Crystal record: La2Ag4ZnPb (R-3m)

This crystal was derived from La2Ag4InGa (R-3m; itself made from CeAg2In by substitution) by replacing In by Pb, then replacing Pb by Zn, then replacing Ga by Pb.

Method
VASP relaxed the cell in LDA, with PBE PAW potentials (Zn, Ag, La, Pb_d), a 450 eV cutoff, Gaussian smearing of 0.1 eV. A copy was also relaxed with the machine-learned potential PET-OMAD-S.

Computing times, on virtual CPUs of a shared server
Method | k-points | One run
LDA (VASP) | 8×8×8 | 4.9 min on 2 CPUs
r2SCAN (VASP) | 8×8×8 | 7.3 min on 8 CPUs
PET-OMAD-S | n/a | under 1 s on 1 CPU
One run is the wall time to compute the 8-atom cell from scratch, at fixed geometry with those k-points, plus any analysis of its bands, orbitals and charges, which differs between methods.

A machine-learned potential finds that this structure, once disturbed, distorts and gains at least 25 meV per atom. The density of states is a broadened average over interpolated bands, and can be 20% or more from the value at the Fermi level itself.

Structure
The crystal is trigonal (R-3m). Its primitive cell in POSCAR format:
La2Ag4ZnPb
1.0
-4.2986 0 2.4818
4.2986 0 2.4818
1.4329 8.0592 -2.4818
Pb Ag Zn La
1 4 1 2
Direct
0 0 0
0.2634 0.1317 0.3951
0.7719 0.386 0.1579
0.2281 0.614 0.8421
0.7366 0.8683 0.6049
0 0.5 0.5
0.4931 0.7465 0.2396
0.5069 0.2535 0.7604

Stability
At 0 K, PET-OMAD-S finds a vibration that is very soft or unstable.

Properties
Property | LDA | PET-OMAD-S
Formation energy (eV/atom) | −0.255 | −0.234
Volume per atom (Å³) | 21.49 | 22.58
Density of states at E_F (states/eV per atom) | 0.41 | n/a

It has no band gap in LDA.